Relaxed structures: Si2S3

In Si2S3, a fraction x of the Si atoms was replaced by Sn. Every composition used one cell of 10 atoms with 4 of these sites, and the atoms and the lattice relaxed.

Si2S3 (R-3), relaxed in rev-vdW-DF2 (VASP):
{"group": "R-3", "cell": {"a": 5.85, "c": 20.353}, "sites": [["S", "18f", 0.0035, 0.3659, 0.0668], ["Si", "6c", 0, 0, 0.1163], ["Si", "6c", 0, 0, 0.332]]}

SnSi3S6 (R3), relaxed in r2SCAN+rVV10 (VASP):
{"group": "R3", "cell": {"a": 5.904, "c": 21.38}, "sites": [["S", "9b", 0.0016, 0.3843, 0.0602], ["S", "9b", 0.0256, 0.6904, 0.2688], ["Si", "3a", 0, 0, 0.3323], ["Si", "3a", 0, 0, 0.6668], ["Si", "3a", 0, 0, 0.8908], ["Sn", "3a", 0, 0, 0.1234]]}

SnSi3S6 (R3), relaxed in LDA (SIESTA):
{"group": "R3", "cell": {"a": 5.931, "c": 19.609}, "sites": [["S", "9b", 0.0023, 0.3936, 0.0661], ["S", "9b", 0.0251, 0.6893, 0.2632], ["Si", "3a", 0, 0, 0.3322], ["Si", "3a", 0, 0, 0.6673], ["Si", "3a", 0, 0, 0.879], ["Sn", "3a", 0, 0, 0.1334]]}

SnSiS3 (R3c), unstable to distortion according to a learned potential, relaxed in rev-vdW-DF2 (VASP):
{"group": "R3c", "cell": {"a": 6.575, "c": 21.201}, "sites": [["S", "18b", 0.0313, 0.3447, 0.2649], ["Si", "6a", 0, 0, 0.0995], ["Sn", "6a", 0, 0, 0.3559]]}

Sn3SiS6 (R3), relaxed in r2SCAN+rVV10 (VASP) (doubtful: it relaxed to a cell whose proportions differ from the given one's by over 8%):
{"group": "R3", "cell": {"a": 6.297, "c": 20.956}, "sites": [["S", "9b", 0.0523, 0.3581, 0.4003], ["S", "9b", 0.0562, 0.6951, 0.2665], ["Si", "3a", 0, 0, 0.6669], ["Sn", "3a", 0, 0, 0.1232], ["Sn", "3a", 0, 0, 0.3326], ["Sn", "3a", 0, 0, 0.8767]]}

Sn3SiS6 (R3), relaxed in LDA (SIESTA):
{"group": "R3", "cell": {"a": 6.426, "c": 18.662}, "sites": [["S", "9b", 0.0606, 0.3671, 0.4086], ["S", "9b", 0.0776, 0.7175, 0.2568], ["Si", "3a", 0, 0, 0.6649], ["Sn", "3a", 0, 0, 0.1368], ["Sn", "3a", 0, 0, 0.3347], ["Sn", "3a", 0, 0, 0.8676]]}

Sn2S3 (R-3), relaxed in rev-vdW-DF2 (VASP):
{"group": "R-3", "cell": {"a": 6.675, "c": 19.452}, "sites": [["S", "18f", 0.0041, 0.3756, 0.9222], ["Sn", "6c", 0, 0, 0.137], ["Sn", "6c", 0, 0, 0.3356]]}

Sn2S3 (R-3), relaxed in LDA (SIESTA):
{"group": "R-3", "cell": {"a": 6.639, "c": 18.724}, "sites": [["S", "18f", 0.0031, 0.6164, 0.917], ["Sn", "6c", 0, 0, 0.1367], ["Sn", "6c", 0, 0, 0.3347]]}
